Ta3Co3Al2 (R32)

This crystal was derived from Mo3Co3Al2 (R32; itself made from Mo3Al by substitution) by replacing Mo by Ta.

r2SCAN: meta-GGA DFT (our DFT code), gave the structure
HSE06: hybrid DFT (our DFT code), relaxed for itself
PBEsol: plane-wave DFT (our DFT code), relaxed for itself
MACE-MPA-0: machine-learned potential, relaxed for itself

Computing times, on virtual CPUs of a shared AMD EPYC server
Method | k-points | One run
r2SCAN (our DFT code) | 8×8×8 | 90 s on 1 CPU
r2SCAN (VASP) | 8×8×8 | not given
PBEsol (our DFT code) | 8×8×8 | 60 s on 1 CPU
r2SCAN (our DFT code, second run) | 8×8×8 | 65 s on 1 CPU
HSE06 (our DFT code) | 7×7×7 | 99 s on 6 CPUs
MACE-MPA-0 | n/a | under 1 s on 1 CPU
PBEsol+DMFT (w2dynamics) | 8×8×8 | not given
One run is the wall time to compute the 8-atom cell from scratch, at fixed geometry with those k-points, plus any analysis of its bands, orbitals and charges, which differs between methods. DMFT's k-points and times are for primitive cells, which can have fewer atoms, and one run covers its bands and all the iterations of its loop.

The properties listed below are for a state with no moment on Co. HSE06 tends to make a metal's bands too wide and its moments too large, so a GGA is often nearer to measurement. The density of states is a broadened average over interpolated bands, and can be 20% or more from the value at the Fermi level itself.

The crystal is trigonal, R32 (No. 155, hexagonal axes), with a = 7.080 Å, c = 7.813 Å. Its sites are Al 6c (0, 0, 0.204); Co 9d (0, 0.2947, 0); Ta 9e (0, 0.7581, 1/2).

At 0 K, MACE-MPA-0 finds a vibration that is very soft or unstable.

Property | Method and value
Formation energy (eV/atom) | r2SCAN gives −0.098, HSE06 gives 0.074, PBEsol gives −0.196, MACE-MPA-0 gives −0.163
Volume per atom (Å³) | r2SCAN gives 14.13, HSE06 gives 14.04, PBEsol gives 13.98, MACE-MPA-0 gives 14.55
Bulk modulus (GPa) | MACE-MPA-0 gives 205
Density of states at E_F (states/eV per atom) | r2SCAN gives 0.70, HSE06 gives 0.50, PBEsol gives 0.74

It has no band gap in r2SCAN, and the states at the Fermi level are mainly Co d and Ta d. It has none in HSE06 either. Dynamical mean-field theory (PBEsol+DMFT in w2dynamics; U = 7.3 eV and J = 0.88 eV on Co d) describes the paramagnet at 600 K. Such results depend on U and J. The paramagnet is a Fermi liquid. It has a mass enhancement of 1.2 and no large unscreened d moment.